Relaxed structures: Ga3AlSb4

The amount of Pb in Ga3AlSb4 was varied, by putting it in place of one Ga atom (site 2 of 2) in cells of 32 and 16 atoms. In each cell the atoms and the lattice relaxed.

Pb substituting for Ga (site 2 of 2) in Ga3AlSb4 (Amm2), 8.33% Pb, relaxed in r2SCAN (VASP):
32
Lattice="-8.7802 0 0 4.3901 -8.7638 -0.0021 0 0.003 12.3891" pbc="T T T"
Sb -2.195 -8.592 1.406
Sb 2.195 -4.567 1.41
Sb -2.195 -4.368 1.546
Sb -2.195 -0.006 1.537
Ga -2.195 -2.188 3.049
Ga 2.195 -6.611 3.1
Ga -2.195 -6.535 3.092
Pb -6.585 -2.197 3.153
Sb -4.388 -6.566 4.632
Sb -0.002 -6.566 4.632
Sb -4.164 -2.2 4.796
Sb -0.226 -2.2 4.796
Al 0.037 -8.727 6.234
Al 4.353 -8.727 6.234
Ga -4.351 -4.423 6.24
Ga -0.039 -4.423 6.24
Sb -6.585 -4.365 7.72
Sb -6.585 -0.013 7.723
Sb 2.195 -8.713 7.808
Sb -2.195 -4.425 7.807
Ga -2.195 -6.627 9.297
Ga 2.195 -6.518 9.299
Ga -6.585 -2.186 9.277
Ga -2.195 -2.184 9.297
Sb -4.389 -6.571 10.804
Sb -0.001 -6.571 10.804
Sb -4.396 -2.179 10.825
Sb 0.006 -2.179 10.825
Ga 0.032 -8.74 12.343
Ga 4.358 -8.74 12.343
Al -4.358 -4.393 12.349
Al -0.032 -4.393 12.349

Pb substituting for Ga (site 2 of 2) in Ga3AlSb4 (Amm2), 8.33% Pb, relaxed in PBEsol (VASP):
32
Lattice="-8.7676 0 0 4.3838 -8.726 0.0059 0 -0.0084 12.3231" pbc="T T T"
Sb -2.192 -8.58 1.414
Sb 2.192 -4.521 1.426
Sb 2.192 -8.726 1.52
Sb -2.192 -4.362 1.535
Ga -2.192 -2.178 3.001
Ga 2.192 -6.582 3.09
Ga -2.192 -6.517 3.084
Pb -6.576 -2.182 3.185
Sb -4.382 -6.545 4.606
Sb -0.002 -6.545 4.606
Sb -4.13 -2.198 4.772
Sb -0.254 -2.198 4.772
Al 0.039 -8.689 6.21
Al 4.345 -8.689 6.21
Ga -4.347 -4.417 6.212
Ga -0.037 -4.417 6.212
Sb -6.576 -4.358 7.68
Sb -6.576 -0.021 7.682
Sb 2.192 -8.683 7.778
Sb -2.192 -4.418 7.764
Ga -6.576 -2.187 9.228
Ga -2.192 -2.187 9.243
Ga -2.192 -6.605 9.258
Ga 2.192 -6.496 9.262
Sb -4.382 -6.552 10.756
Sb -0.001 -6.552 10.756
Sb -4.388 -2.178 10.758
Sb 0.005 -2.178 10.758
Ga 0.028 -8.718 12.285
Ga 4.355 -8.718 12.285
Al -4.356 -4.374 12.289
Al -0.028 -4.374 12.289

Pb substituting for Ga (site 2 of 2) in Ga3AlSb4 (Amm2), 16.7% Pb, relaxed in r2SCAN (VASP):
16
Lattice="4.4158 -4.4213 6.2431 -4.4158 4.4356 6.2533 -4.4158 -4.4356 -6.2533" pbc="T T T"
Ga -2.208 -2.233 -3.088
Sb -4.426 -2.203 -1.568
Al -4.392 -4.408 -0.012
Al -0.024 -4.408 -0.012
Ga -4.388 -0.02 0.005
Ga -0.028 -0.02 0.005
Sb -6.624 0.157 1.454
Sb -2.208 -4.425 1.57
Sb -2.208 0.019 1.578
Ga -2.208 -6.634 3.114
Ga -2.208 -2.203 3.088
Sb -4.406 2.233 4.685
Sb -4.262 -2.213 4.79
Sb -0.154 -2.213 4.79
Sb -2.208 -0.169 7.697
Pb -2.208 2.213 9.362

Pb substituting for Ga (site 2 of 2) in Ga3AlSb4 (Amm2), 16.7% Pb, relaxed in PBEsol (VASP):
16
Lattice="4.3971 -4.4062 6.218 -4.3971 4.4182 6.2265 -4.3971 -4.4182 -6.2265" pbc="T T T"
Ga -2.199 -2.226 -3.065
Sb -4.41 -2.188 -1.561
Al -4.366 -4.388 -0.014
Al -0.031 -4.388 -0.014
Ga -4.367 -0.019 0.008
Ga -0.03 -0.019 0.008
Sb -6.596 0.159 1.45
Sb -2.199 -4.406 1.572
Sb -2.199 0.021 1.575
Ga -2.199 -6.608 3.103
Ga -2.199 -2.192 3.074
Sb -4.384 2.231 4.666
Sb -4.246 -2.208 4.77
Sb -0.151 -2.208 4.77
Sb -2.199 -0.188 7.657
Pb -2.199 2.191 9.311
